Relaxed structures: MnFe2Al

In MnFe2Al, every Mn atom was replaced by Cr or Re. Each began in the structure of MnFe2Al, and the atoms and the lattice relaxed within its symmetry.

MnFe2Al (F-43m), spin-polarized, not the ground state, relaxed in r2SCAN (VASP):
{"group": "F-43m", "cell": {"a": 5.857}, "sites": [["Al", "4d", 0.25, 0.25, 0.75], ["Fe", "4a", 0, 0, 0], ["Fe", "4c", 0.25, 0.25, 0.25], ["Mn", "4b", 0, 0, 0.5]]}

MnFe2Al (F-43m), spin-polarized, not the ground state, relaxed in PBEsol (VASP):
{"group": "F-43m", "cell": {"a": 5.737}, "sites": [["Al", "4d", 0.25, 0.25, 0.75], ["Fe", "4a", 0, 0, 0], ["Fe", "4c", 0.25, 0.25, 0.25], ["Mn", "4b", 0, 0, 0.5]]}

MnFe2Al (F-43m), spin-polarized, not the ground state, relaxed in LDA (Quantum ESPRESSO) (doubtful):
{"group": "F-43m", "cell": {"a": 5.556}, "sites": [["Al", "4d", 0.25, 0.25, 0.75], ["Fe", "4a", 0, 0, 0], ["Fe", "4c", 0.25, 0.25, 0.25], ["Mn", "4b", 0, 0, 0.5]]}

MnFe2Al (F-43m), spin-polarized, not the ground state, relaxed in SCAN (VASP):
{"group": "F-43m", "cell": {"a": 5.82}, "sites": [["Al", "4d", 0.25, 0.25, 0.75], ["Fe", "4a", 0, 0, 0], ["Fe", "4c", 0.25, 0.25, 0.25], ["Mn", "4b", 0, 0, 0.5]]}

MnFe2Al (F-43m), spin-polarized, not the ground state, relaxed in r2SCAN-L (VASP):
{"group": "F-43m", "cell": {"a": 5.833}, "sites": [["Al", "4d", 0.25, 0.25, 0.75], ["Fe", "4a", 0, 0, 0], ["Fe", "4c", 0.25, 0.25, 0.25], ["Mn", "4b", 0, 0, 0.5]]}

CrFe2Al (F-43m), spin-polarized, relaxed in PBEsol (VASP) (doubtful):
{"group": "F-43m", "cell": {"a": 5.693}, "sites": [["Al", "4d", 0.25, 0.25, 0.75], ["Cr", "4b", 0, 0, 0.5], ["Fe", "4a", 0, 0, 0], ["Fe", "4c", 0.25, 0.25, 0.25]]}

CrFe2Al (F-43m), spin-polarized, relaxed in LDA (Quantum ESPRESSO) (doubtful):
{"group": "F-43m", "cell": {"a": 5.618}, "sites": [["Al", "4d", 0.25, 0.25, 0.75], ["Cr", "4b", 0, 0, 0.5], ["Fe", "4a", 0, 0, 0], ["Fe", "4c", 0.25, 0.25, 0.25]]}

CrFe2Al (F-43m), spin-polarized, relaxed in SCAN (VASP):
{"group": "F-43m", "cell": {"a": 5.819}, "sites": [["Al", "4d", 0.25, 0.25, 0.75], ["Cr", "4b", 0, 0, 0.5], ["Fe", "4a", 0, 0, 0], ["Fe", "4c", 0.25, 0.25, 0.25]]}

CrFe2Al (F-43m), spin-polarized, relaxed in r2SCAN-L (VASP):
{"group": "F-43m", "cell": {"a": 5.84}, "sites": [["Al", "4d", 0.25, 0.25, 0.75], ["Cr", "4b", 0, 0, 0.5], ["Fe", "4a", 0, 0, 0], ["Fe", "4c", 0.25, 0.25, 0.25]]}

ReFe2Al (F-43m), spin-polarized, relaxed in PBEsol (VASP):
{"group": "F-43m", "cell": {"a": 5.804}, "sites": [["Al", "4d", 0.25, 0.25, 0.75], ["Fe", "4a", 0, 0, 0], ["Fe", "4c", 0.25, 0.25, 0.25], ["Re", "4b", 0, 0, 0.5]]}

ReFe2Al (F-43m), spin-polarized, relaxed in LDA (Quantum ESPRESSO):
{"group": "F-43m", "cell": {"a": 5.745}, "sites": [["Al", "4d", 0.25, 0.25, 0.75], ["Fe", "4a", 0, 0, 0], ["Fe", "4c", 0.25, 0.25, 0.25], ["Re", "4b", 0, 0, 0.5]]}

ReFe2Al (F-43m), spin-polarized, relaxed in SCAN (VASP) (doubtful):
{"group": "F-43m", "cell": {"a": 5.845}, "sites": [["Al", "4d", 0.25, 0.25, 0.75], ["Fe", "4a", 0, 0, 0], ["Fe", "4c", 0.25, 0.25, 0.25], ["Re", "4b", 0, 0, 0.5]]}

ReFe2Al (F-43m), spin-polarized, relaxed in r2SCAN-L (VASP):
{"group": "F-43m", "cell": {"a": 5.88}, "sites": [["Al", "4d", 0.25, 0.25, 0.75], ["Fe", "4a", 0, 0, 0], ["Fe", "4c", 0.25, 0.25, 0.25], ["Re", "4b", 0, 0, 0.5]]}

ReFe2Al (F-43m), held on the lattice of MnFe2Al, spin-polarized, relaxed in r2SCAN (VASP):
{"group": "F-43m", "cell": {"a": 5.857}, "sites": [["Al", "4d", 0.25, 0.25, 0.75], ["Fe", "4a", 0, 0, 0], ["Fe", "4c", 0.25, 0.25, 0.25], ["Re", "4b", 0, 0, 0.5]]}

ReFe2Al (F-43m), held on the lattice of MnFe2Al, spin-polarized, relaxed in PBEsol (VASP):
{"group": "F-43m", "cell": {"a": 5.737}, "sites": [["Al", "4d", 0.25, 0.25, 0.75], ["Fe", "4a", 0, 0, 0], ["Fe", "4c", 0.25, 0.25, 0.25], ["Re", "4b", 0, 0, 0.5]]}

ReFe2Al (F-43m), held on the lattice of MnFe2Al, spin-polarized, relaxed in LDA (Quantum ESPRESSO) (doubtful: the run may have ended in a false, metastable or unconverged electronic or spin state):
{"group": "F-43m", "cell": {"a": 5.556}, "sites": [["Al", "4d", 0.25, 0.25, 0.75], ["Fe", "4a", 0, 0, 0], ["Fe", "4c", 0.25, 0.25, 0.25], ["Re", "4b", 0, 0, 0.5]]}

ReFe2Al (F-43m), held on the lattice of MnFe2Al, spin-polarized, relaxed in SCAN (VASP) (doubtful):
{"group": "F-43m", "cell": {"a": 5.82}, "sites": [["Al", "4d", 0.25, 0.25, 0.75], ["Fe", "4a", 0, 0, 0], ["Fe", "4c", 0.25, 0.25, 0.25], ["Re", "4b", 0, 0, 0.5]]}

ReFe2Al (F-43m), held on the lattice of MnFe2Al, spin-polarized, relaxed in r2SCAN-L (VASP):
{"group": "F-43m", "cell": {"a": 5.833}, "sites": [["Al", "4d", 0.25, 0.25, 0.75], ["Fe", "4a", 0, 0, 0], ["Fe", "4c", 0.25, 0.25, 0.25], ["Re", "4b", 0, 0, 0.5]]}
